Monoclinic Zn6SSe2Te3 from first principles

The starting structure is that of ZnSe (F-43m), with 1/2 of the Se replaced by Te and 1/6 of the Se replaced by S in one ordered arrangement.

PBEsol: plane-wave DFT (VASP), gave the structure
HSE06@PBE: hybrid DFT (GPAW), at the PBEsol geometry
PET-OMat-S: machine-learned potential, relaxed for itself

Computing times, on virtual CPUs of a shared Intel Xeon server
Method | k-points | One run
PBEsol (VASP) | 4×7×3 | not given
r2SCAN+rVV10 (VASP) | 4×7×3 | not given
HSE06@PBE (GPAW) | 2×4×2 | 4 min on 4 CPUs
PET-OMat-S | n/a | under 1 s on 1 CPU
One run is the wall time to compute the 12-atom cell from scratch, at fixed geometry with those k-points, plus any analysis of its bands, orbitals and charges, which differs between methods.

Spin-orbit coupling is left out of the properties listed below, though the crystal holds Te. The formation energy's elemental references include the S8 molecule.

The crystal is monoclinic (Pm). Its primitive cell in POSCAR format:
Zn6SSe2Te3
1.0
7.1071 0 0
0 4.1146 0
-0.0469 0 10.0397
S Zn Se Te
1 6 2 3
Direct
0.8277 0.5 0.9112
0.9736 0 0.9801
0.5262 0.5 0.0096
0.3482 0 0.6663
0.1793 0.5 0.3212
0.8188 0.5 0.6769
0.6565 0 0.3451
0.6703 0 0.5892
0.5093 0.5 0.2563
0.3367 0 0.9239
0.1629 0.5 0.5811
0.9905 0 0.2391

Band gap (eV): PBEsol gives 0.90, HSE06@PBE gives 1.86
Formation energy (eV/atom): PBEsol gives −0.527, PET-OMat-S gives −0.582
Volume per atom (Å³): PBEsol gives 24.47, PET-OMat-S gives 25.84
Bulk modulus (GPa): PET-OMat-S gives 49
Harmonic-mean electron mass (m_e): PBEsol gives 0.098

In PBEsol the gap is direct; the valence edge is mainly Te p. The force field Stillinger-Weber disagrees on the bulk modulus, giving 79 GPa. Local-orbital optB88-vdW in the program CP2K has no result, as it failed a test of convergence.

At 0 K, PET-OMat-S finds no imaginary vibration in a supercell of 24 atoms.